Trigonal V4MoSi3C8 from first principles

This crystal was modelled from Ta4MoSi3C8 (P3m1; itself made from SiC by substitution) by replacing Ta by V.

How was it computed?
The geometry is from PBEsol (VASP, 520 eV cutoff) under symmetry constraints. Single-point runs followed with the hybrid HSE06 (VASP). Values from the machine-learned potential PET-OMat-S and r2SCAN (VASP) follow a separate relaxation.

Computing times, on virtual CPUs of a shared Intel Xeon server
Method | k-points | One run
PBEsol (VASP) | 11×11×2 | 2.6 min on 4 CPUs
r2SCAN (VASP) | 11×11×2 | 98 s on 16 CPUs
HSE06 (VASP) | 10×10×2 | 48 min on 16 CPUs
PET-OMat-S | n/a | under 1 s on 1 CPU
One run is the wall time to compute the 16-atom cell from scratch, at fixed geometry with those k-points, plus any analysis of its bands, orbitals and charges, which differs between methods. HSE06 (VASP) takes its exact exchange from every second k-point along each axis.

The formation energy's elemental references include diamond-cubic C. HSE06 tends to make a metal's bands too wide and its moments too large, so a GGA is often nearer to measurement. The density of states is a broadened average over interpolated bands, and can be 20% or more from the value at the Fermi level itself.

Where are the atoms?
The crystal is trigonal (P3m1). Its primitive cell in extended XYZ format, in Å:
16
Lattice="3.1063 0 0 -1.5531 2.6901 0 0 0 21.195" pbc="T T T"
C 0 0 7.921
C 1.553 0.897 2.697
C 0 1.793 5.421
C 0 1.793 0.206
C 0 0 18.378
C 1.553 0.897 13.189
C 0 1.793 15.857
C 0 1.793 10.594
Si 0 1.793 7.359
Si 0 1.793 2.137
Si 0 1.793 17.788
Mo 0 0 20.482
V 0 0 9.924
V 1.553 0.897 4.702
V 1.553 0.897 15.091
V 0 1.793 12.557

What is known of its stability?
At 0 K, PET-OMat-S finds no imaginary vibration in a supercell of 64 atoms. In PBEsol it is unstable against its elements.

What does the calculation predict?
Property | PBEsol | HSE06 | PET-OMat-S | r2SCAN
Formation energy (eV/atom) | 0.142 | n/a | 0.122 | 0.017
Volume per atom (Å³) | 11.07 | n/a | 11.33 | 11.21
Bulk modulus (GPa) | n/a | n/a | 195 | n/a
Density of states within 0.4 eV of E_F (states/eV per atom) | 0.53 | 0.32 | n/a | 0.50

It has no band gap in PBEsol, and the states at the Fermi level are mainly V d. It has none in HSE06 either.